KTlGe2Br6 (R3)

KTlGe2Br6 was built from TlSnBr3 (R3c) by replacing 50% of the Tl by K in an ordered pattern, then replacing Sn by Ge.

Method
The geometry is from HSE06 (our DFT code, 420 eV cutoff) under symmetry constraints. Values from r2SCAN (our DFT code) and the machine-learned potential MACE-MPA-0 follow a separate relaxation.

Computing times, on virtual CPUs of a shared AMD EPYC server
Method | k-points | One run
HSE06 (our DFT code) | 4×4×4 | 81 s on 4 CPUs
r2SCAN (our DFT code) | 4×4×4 | 62 s on 1 CPU
rSCAN (GPAW) | 4×4×4 | not given
DD-r2SCANH (our DFT code) | 2×2×2 | 85 s on 1 CPU
MACE-MPA-0 | n/a | under 1 s on 1 CPU
One run is the wall time to compute the 10-atom cell from scratch, at fixed geometry with those k-points, plus any analysis of its bands, orbitals and charges, which differs between methods. One run of DD-r2SCANH (our DFT code) leaves out the run for its permittivity.

Spin-orbit coupling is left out of the properties listed below, though the crystal holds Tl. The formation energy's elemental references include the Br2 molecule.

Structure
The crystal is trigonal (R3). Its primitive cell in POSCAR format:
KTlGe2Br6
1.0
0 4.658 -6.9965
4.0339 -2.329 -6.9965
-4.0339 -2.329 -6.9965
Br Ge K Tl
6 2 1 1
Direct
0.0913 0.4127 0.6172
0.4127 0.6172 0.0913
0.6172 0.0913 0.4127
0.106 0.9252 0.5821
0.5821 0.106 0.9252
0.9252 0.5821 0.106
0.8077 0.8077 0.8077
0.3094 0.3094 0.3094
0.9978 0.9978 0.9978
0.4991 0.4991 0.4991

Properties
Property | HSE06 | r2SCAN | MACE-MPA-0
Band gap (eV) | 3.55 | 2.55 | n/a
Formation energy (eV/atom) | −0.983 | −1.061 | −1.043
Volume per atom (Å³) | 39.44 | 36.23 | 38.73
Bulk modulus (GPa) | n/a | n/a | 7

In HSE06 the gap is direct. PBEsol in our DFT code disagrees on the band gap, giving 1.06 eV. The hybrid DD-r2SCANH in our DFT code disagrees on the band gap, giving 4.73 eV. r2SCAN+rVV10 in our DFT code has no result, as it relaxes the parent to another structure.

Stability
At 0 K, HSE06 finds no imaginary vibration at the zone centre.